Relaxed structures: Hf2Zr7

In Hf2Zr7, one Hf atom in 6 was replaced by Ti or Nb. All runs used one cell of 27 atoms, in which the atoms and the lattice relaxed.

Hf2Zr7 (P-62m), relaxed in optPBE-vdW (VASP):
{"group": "P-62m", "cell": {"a": 8.741, "c": 3.146}, "sites": [["Hf", "2c", "1/3", "2/3", 0], ["Zr", "1b", 0, 0, 0.5], ["Zr", "3f", 0, 0.681, 0], ["Zr", "3g", 0, 0.3503, 0.5]]}

Hf2Zr7 (P-62m), relaxed in r2SCAN+SOC (our DFT code):
{"group": "P-62m", "cell": {"a": 8.732, "c": 3.149}, "sites": [["Hf", "2c", "1/3", "2/3", 0], ["Zr", "1b", 0, 0, 0.5], ["Zr", "3f", 0, 0.3202, 0], ["Zr", "3g", 0, 0.6504, 0.5]]}

Hf2Zr7 (P-62m), relaxed in HSE06 (our DFT code):
{"group": "P-62m", "cell": {"a": 8.748, "c": 3.154}, "sites": [["Hf", "2c", "1/3", "2/3", 0], ["Zr", "1b", 0, 0, 0.5], ["Zr", "3f", 0, 0.3188, 0], ["Zr", "3g", 0, 0.651, 0.5]]}

Ti substituting for Hf in Hf2Zr7 (P-62m), 1 in 6, relaxed in r2SCAN (our DFT code):
{"group": "P-6", "cell": {"a": 8.71, "c": 9.42}, "sites": [["Hf", "1c", "1/3", "2/3", 0], ["Hf", "2g", 0, 0, 0.3293], ["Hf", "2h", "1/3", "2/3", 0.3335], ["Ti", "1a", 0, 0, 0], ["Zr", "1f", "2/3", "1/3", 0.5], ["Zr", "2i", "2/3", "1/3", 0.1651], ["Zr", "3j", 0.3386, 0.0109, 0], ["Zr", "3k", 0.0152, 0.684, 0.5], ["Zr", "6l", 0.0152, 0.6833, 0.1659], ["Zr", "6l", 0.3476, 0.0132, 0.3333]]}

Ti substituting for Hf in Hf2Zr7 (P-62m), 1 in 6, relaxed in PBEsol (our DFT code):
{"group": "P-6", "cell": {"a": 8.592, "c": 9.29}, "sites": [["Hf", "1c", "1/3", "2/3", 0], ["Hf", "2g", 0, 0, 0.3297], ["Hf", "2h", "1/3", "2/3", 0.333], ["Ti", "1a", 0, 0, 0], ["Zr", "1f", "2/3", "1/3", 0.5], ["Zr", "2i", "2/3", "1/3", 0.165], ["Zr", "3j", 0.3384, 0.0113, 0], ["Zr", "3k", 0.0163, 0.6841, 0.5], ["Zr", "6l", 0.0157, 0.6839, 0.1658], ["Zr", "6l", 0.3477, 0.0137, 0.3332]]}

Ti substituting for Hf in Hf2Zr7 (P-62m), 1 in 6, relaxed in optPBE-vdW (VASP):
{"group": "P-6", "cell": {"a": 8.716, "c": 9.417}, "sites": [["Hf", "1c", "1/3", "2/3", 0], ["Hf", "2g", 0, 0, 0.3293], ["Hf", "2h", "1/3", "2/3", 0.3334], ["Ti", "1a", 0, 0, 0], ["Zr", "1f", "2/3", "1/3", 0.5], ["Zr", "2i", "2/3", "1/3", 0.1652], ["Zr", "3j", 0.3395, 0.0125, 0], ["Zr", "3k", 0.017, 0.6854, 0.5], ["Zr", "6l", 0.0169, 0.6849, 0.1658], ["Zr", "6l", 0.3488, 0.0148, 0.3332]]}

Ti substituting for Hf in Hf2Zr7 (P-62m), 1 in 6, relaxed in r2SCAN+SOC (our DFT code):
{"group": "P-6", "cell": {"a": 8.707, "c": 9.428}, "sites": [["Hf", "1c", "1/3", "2/3", 0], ["Hf", "2g", 0, 0, 0.3296], ["Hf", "2h", "1/3", "2/3", 0.3333], ["Ti", "1a", 0, 0, 0], ["Zr", "1f", "2/3", "1/3", 0.5], ["Zr", "2i", "2/3", "1/3", 0.1652], ["Zr", "3j", 0.3392, 0.0113, 0], ["Zr", "3k", 0.0162, 0.6847, 0.5], ["Zr", "6l", 0.016, 0.6843, 0.1659], ["Zr", "6l", 0.3478, 0.0135, 0.3333]]}

Ti substituting for Hf in Hf2Zr7 (P-62m), 1 in 6, relaxed in HSE06 (our DFT code):
{"group": "P-6", "cell": {"a": 8.721, "c": 9.442}, "sites": [["Hf", "1c", "1/3", "2/3", 0], ["Hf", "2g", 0, 0, 0.3297], ["Hf", "2h", "1/3", "2/3", 0.3332], ["Ti", "1a", 0, 0, 0], ["Zr", "1f", "2/3", "1/3", 0.5], ["Zr", "2i", "2/3", "1/3", 0.1651], ["Zr", "3j", 0.3403, 0.0122, 0], ["Zr", "3k", 0.0157, 0.6844, 0.5], ["Zr", "6l", 0.0154, 0.6852, 0.1657], ["Zr", "6l", 0.3496, 0.0149, 0.3333]]}

Nb substituting for Hf in Hf2Zr7 (P-62m), 1 in 6, relaxed in r2SCAN (our DFT code):
{"group": "P-6", "cell": {"a": 8.728, "c": 9.392}, "sites": [["Hf", "1c", "1/3", "2/3", 0], ["Hf", "2g", 0, 0, 0.3277], ["Hf", "2h", "1/3", "2/3", 0.3335], ["Nb", "1a", 0, 0, 0], ["Zr", "1f", "2/3", "1/3", 0.5], ["Zr", "2i", "2/3", "1/3", 0.1656], ["Zr", "3j", 0.3384, 0.0113, 0], ["Zr", "3k", 0.0152, 0.6834, 0.5], ["Zr", "6l", 0.0155, 0.6804, 0.1664], ["Zr", "6l", 0.3461, 0.0129, 0.3334]]}

Nb substituting for Hf in Hf2Zr7 (P-62m), 1 in 6, relaxed in PBEsol (our DFT code):
{"group": "P-6", "cell": {"a": 8.61, "c": 9.256}, "sites": [["Hf", "1c", "1/3", "2/3", 0], ["Hf", "2g", 0, 0, 0.3275], ["Hf", "2h", "1/3", "2/3", 0.3335], ["Nb", "1a", 0, 0, 0], ["Zr", "1f", "2/3", "1/3", 0.5], ["Zr", "2i", "2/3", "1/3", 0.1658], ["Zr", "3j", 0.3384, 0.0116, 0], ["Zr", "3k", 0.0155, 0.6837, 0.5], ["Zr", "6l", 0.0157, 0.681, 0.1662], ["Zr", "6l", 0.3462, 0.013, 0.3334]]}

Nb substituting for Hf in Hf2Zr7 (P-62m), 1 in 6, relaxed in optPBE-vdW (VASP):
{"group": "P-6", "cell": {"a": 8.734, "c": 9.389}, "sites": [["Hf", "1c", "1/3", "2/3", 0], ["Hf", "2g", 0, 0, 0.3271], ["Hf", "2h", "1/3", "2/3", 0.3335], ["Nb", "1a", 0, 0, 0], ["Zr", "1f", "2/3", "1/3", 0.5], ["Zr", "2i", "2/3", "1/3", 0.1656], ["Zr", "3j", 0.3395, 0.0128, 0], ["Zr", "3k", 0.0168, 0.6853, 0.5], ["Zr", "6l", 0.0172, 0.6822, 0.1663], ["Zr", "6l", 0.3478, 0.0145, 0.3334]]}

Nb substituting for Hf in Hf2Zr7 (P-62m), 1 in 6, relaxed in r2SCAN+SOC (our DFT code):
{"group": "P-6", "cell": {"a": 8.724, "c": 9.398}, "sites": [["Hf", "1c", "1/3", "2/3", 0], ["Hf", "2g", 0, 0, 0.3277], ["Hf", "2h", "1/3", "2/3", 0.3335], ["Nb", "1a", 0, 0, 0], ["Zr", "1f", "2/3", "1/3", 0.5], ["Zr", "2i", "2/3", "1/3", 0.1657], ["Zr", "3j", 0.3389, 0.0116, 0], ["Zr", "3k", 0.0159, 0.6843, 0.5], ["Zr", "6l", 0.0163, 0.6811, 0.1664], ["Zr", "6l", 0.3463, 0.0131, 0.3334]]}

Nb substituting for Hf in Hf2Zr7 (P-62m), 1 in 6, relaxed in HSE06 (our DFT code):
{"group": "P-6", "cell": {"a": 8.736, "c": 9.411}, "sites": [["Hf", "1c", "1/3", "2/3", 0], ["Hf", "2g", 0, 0, 0.3271], ["Hf", "2h", "1/3", "2/3", 0.3336], ["Nb", "1a", 0, 0, 0], ["Zr", "1f", "2/3", "1/3", 0.5], ["Zr", "2i", "2/3", "1/3", 0.1654], ["Zr", "3j", 0.3391, 0.0125, 0], ["Zr", "3k", 0.0156, 0.6841, 0.5], ["Zr", "6l", 0.0164, 0.6807, 0.1664], ["Zr", "6l", 0.3477, 0.0146, 0.3334]]}
